Relaxed structures: Sc7In

In Sc7In, one Sc atom in 28 (next to 2 In and 10 Sc) was replaced by Er, Lu or Hf. All runs used one cell of 32 atoms, in which the atoms and the lattice relaxed.

Sc7In (Fm-3m), relaxed in r2SCAN+SOC:
{"group": "Fm-3m", "cell": {"a": 9.182}, "sites": [["In", "4b", 0, 0, 0.5], ["Sc", "4a", 0, 0, 0], ["Sc", "24d", 0, 0.25, 0.25]]}

Sc7In (Fm-3m), relaxed in HSE06:
{"group": "Fm-3m", "cell": {"a": 9.213}, "sites": [["In", "4b", 0, 0, 0.5], ["Sc", "4a", 0, 0, 0], ["Sc", "24d", 0, 0.25, 0.25]]}

Lu substituting for Sc (next to 2 In and 10 Sc) in Sc7In (Fm-3m), 1 in 28, relaxed in r2SCAN:
{"group": "Cmmm", "cell": {"a": 13.01, "b": 13.011, "c": 9.204}, "sites": [["In", "4g", 0.2485, 0.5, 0], ["In", "4j", 0, 0.2509, 0.5], ["Lu", "2a", 0, 0, 0], ["Sc", "2b", 0, 0.5, 0], ["Sc", "2c", 0, 0.5, 0.5], ["Sc", "2d", 0, 0, 0.5], ["Sc", "4e", 0.25, 0.25, 0], ["Sc", "4f", 0.25, 0.25, 0.5], ["Sc", "4h", 0.2496, 0.5, 0.5], ["Sc", "4i", 0, 0.2511, 0], ["Sc", "16r", 0.1249, 0.3753, 0.2497], ["Sc", "16r", 0.1254, 0.126, 0.252]]}

Lu substituting for Sc (next to 2 In and 10 Sc) in Sc7In (Fm-3m), 1 in 28, relaxed in PBEsol:
{"group": "Cmmm", "cell": {"a": 12.807, "b": 12.809, "c": 9.062}, "sites": [["In", "4h", 0.2493, 0, 0.5], ["In", "4i", 0, 0.2481, 0], ["Lu", "2b", 0, 0.5, 0], ["Sc", "2a", 0, 0, 0], ["Sc", "2c", 0, 0.5, 0.5], ["Sc", "2d", 0, 0, 0.5], ["Sc", "4e", 0.25, 0.25, 0], ["Sc", "4f", 0.25, 0.25, 0.5], ["Sc", "4g", 0.2489, 0, 0], ["Sc", "4j", 0, 0.2496, 0.5], ["Sc", "16r", 0.1248, 0.1249, 0.2499], ["Sc", "16r", 0.1258, 0.3746, 0.2518]]}

Lu substituting for Sc (next to 2 In and 10 Sc) in Sc7In (Fm-3m), 1 in 28, relaxed in r2SCAN+SOC:
{"group": "Cmmm", "cell": {"a": 13.003, "b": 13.005, "c": 9.2}, "sites": [["In", "4g", 0.2484, 0.5, 0], ["In", "4j", 0, 0.2508, 0.5], ["Lu", "2a", 0, 0, 0], ["Sc", "2b", 0, 0.5, 0], ["Sc", "2c", 0, 0.5, 0.5], ["Sc", "2d", 0, 0, 0.5], ["Sc", "4e", 0.25, 0.25, 0], ["Sc", "4f", 0.25, 0.25, 0.5], ["Sc", "4h", 0.2497, 0.5, 0.5], ["Sc", "4i", 0, 0.2511, 0], ["Sc", "16r", 0.1249, 0.3753, 0.2498], ["Sc", "16r", 0.1254, 0.1259, 0.2519]]}

Lu substituting for Sc (next to 2 In and 10 Sc) in Sc7In (Fm-3m), 1 in 28, relaxed in HSE06:
{"group": "Cmmm", "cell": {"a": 13.055, "b": 13.055, "c": 9.239}, "sites": [["In", "4h", 0.2489, 0, 0.5], ["In", "4i", 0, 0.2483, 0], ["Lu", "2b", 0, 0.5, 0], ["Sc", "2a", 0, 0, 0], ["Sc", "2c", 0, 0.5, 0.5], ["Sc", "2d", 0, 0, 0.5], ["Sc", "4e", 0.25, 0.25, 0], ["Sc", "4f", 0.25, 0.25, 0.5], ["Sc", "4g", 0.2482, 0, 0], ["Sc", "4j", 0, 0.2496, 0.5], ["Sc", "16r", 0.1246, 0.1248, 0.2497], ["Sc", "16r", 0.1262, 0.3743, 0.2527]]}

Hf substituting for Sc (next to 2 In and 10 Sc) in Sc7In (Fm-3m), 1 in 28, relaxed in r2SCAN:
{"group": "Cmmm", "cell": {"a": 12.928, "b": 12.993, "c": 9.179}, "sites": [["Hf", "2b", 0, 0.5, 0], ["In", "4h", 0.248, 0.5, 0.5], ["In", "4i", 0, 0.2489, 0], ["Sc", "2a", 0, 0, 0], ["Sc", "2c", 0, 0.5, 0.5], ["Sc", "2d", 0, 0, 0.5], ["Sc", "4e", 0.25, 0.25, 0], ["Sc", "4f", 0.25, 0.25, 0.5], ["Sc", "4g", 0.2485, 0.5, 0], ["Sc", "4j", 0, 0.2497, 0.5], ["Sc", "16r", 0.1218, 0.3755, 0.2446], ["Sc", "16r", 0.1256, 0.1249, 0.2513]]}

Hf substituting for Sc (next to 2 In and 10 Sc) in Sc7In (Fm-3m), 1 in 28, relaxed in PBEsol:
{"group": "Cmmm", "cell": {"a": 12.742, "b": 12.789, "c": 9.034}, "sites": [["Hf", "2b", 0, 0.5, 0], ["In", "4h", 0.2481, 0.5, 0.5], ["In", "4i", 0, 0.2482, 0], ["Sc", "2a", 0, 0, 0], ["Sc", "2c", 0, 0.5, 0.5], ["Sc", "2d", 0, 0, 0.5], ["Sc", "4e", 0.25, 0.25, 0], ["Sc", "4f", 0.25, 0.25, 0.5], ["Sc", "4g", 0.2481, 0.5, 0], ["Sc", "4j", 0, 0.25, 0.5], ["Sc", "16r", 0.1221, 0.3754, 0.2449], ["Sc", "16r", 0.1253, 0.1249, 0.2508]]}

Hf substituting for Sc (next to 2 In and 10 Sc) in Sc7In (Fm-3m), 1 in 28, relaxed in r2SCAN+SOC:
{"group": "Cmmm", "cell": {"a": 12.92, "b": 12.99, "c": 9.177}, "sites": [["Hf", "2b", 0, 0.5, 0], ["In", "4h", 0.2481, 0.5, 0.5], ["In", "4i", 0, 0.2488, 0], ["Sc", "2a", 0, 0, 0], ["Sc", "2c", 0, 0.5, 0.5], ["Sc", "2d", 0, 0, 0.5], ["Sc", "4e", 0.25, 0.25, 0], ["Sc", "4f", 0.25, 0.25, 0.5], ["Sc", "4g", 0.2485, 0.5, 0], ["Sc", "4j", 0, 0.2496, 0.5], ["Sc", "16r", 0.1217, 0.3754, 0.2445], ["Sc", "16r", 0.1256, 0.1249, 0.2513]]}

Hf substituting for Sc (next to 2 In and 10 Sc) in Sc7In (Fm-3m), 1 in 28, relaxed in HSE06:
{"group": "Cmmm", "cell": {"a": 12.959, "b": 13.055, "c": 9.21}, "sites": [["Hf", "2b", 0, 0.5, 0], ["In", "4h", 0.2477, 0.5, 0.5], ["In", "4i", 0, 0.2491, 0], ["Sc", "2a", 0, 0, 0], ["Sc", "2c", 0, 0.5, 0.5], ["Sc", "2d", 0, 0, 0.5], ["Sc", "4e", 0.25, 0.25, 0], ["Sc", "4f", 0.25, 0.25, 0.5], ["Sc", "4g", 0.2499, 0.5, 0], ["Sc", "4j", 0, 0.2488, 0.5], ["Sc", "16r", 0.121, 0.3755, 0.2439], ["Sc", "16r", 0.1259, 0.125, 0.252]]}
